Relaxed structures: MnBi2S4

In a sheet of MnBi2S4, every Mn atom was replaced by Cu, Zn or Cd. Each began in the structure of MnBi2S4, and the atoms and the in-plane lattice relaxed within its symmetry.

A sheet of CuBi2S4, unstable to distortion according to a learned potential, relaxed in PBEsol (VASP):
7
Lattice="3.8504 0 0 -1.9252 3.3345 0 0 0 22.488" pbc="T T F"
S 0 0 6.702
Bi 0 2.223 8.224
S 1.925 1.112 10.066
Cu 0 0 11.244
S 0 2.223 12.422
Bi 1.925 1.112 14.264
S 0 0 15.786

A sheet of ZnBi2S4, unstable to distortion according to a learned potential, relaxed in PBEsol (VASP):
7
Lattice="3.8768 0 0 -1.9384 3.3574 0 0 0 22.5021" pbc="T T F"
S 0 0 6.542
Bi 0 2.238 8.033
S 1.938 1.119 9.965
Zn 0 0 11.251
S 0 2.238 12.537
Bi 1.938 1.119 14.469
S 0 0 15.96

A sheet of CdBi2S4, relaxed in PBEsol (VASP):
7
Lattice="3.9628 0 0 -1.9814 3.4319 0 0 0 22.798" pbc="T T F"
S 0 0 6.615
Bi 0 2.288 8.058
S 1.981 1.144 9.94
Cd 0 0 11.399
S 0 2.288 12.859
Bi 1.981 1.144 14.74
S 0 0 16.183

A sheet of CuBi2S4, held on the lattice of MnBi2S4, relaxed in PBEsol (VASP):
7
Lattice="3.8799 0 0 -1.9399 3.3601 0 0 0 22.6012" pbc="T T F"
S 0 0 6.802
Bi 0 2.24 8.307
S 1.94 1.12 10.137
Cu 0 0 11.301
S 0 2.24 12.465
Bi 1.94 1.12 14.294
S 0 0 15.799
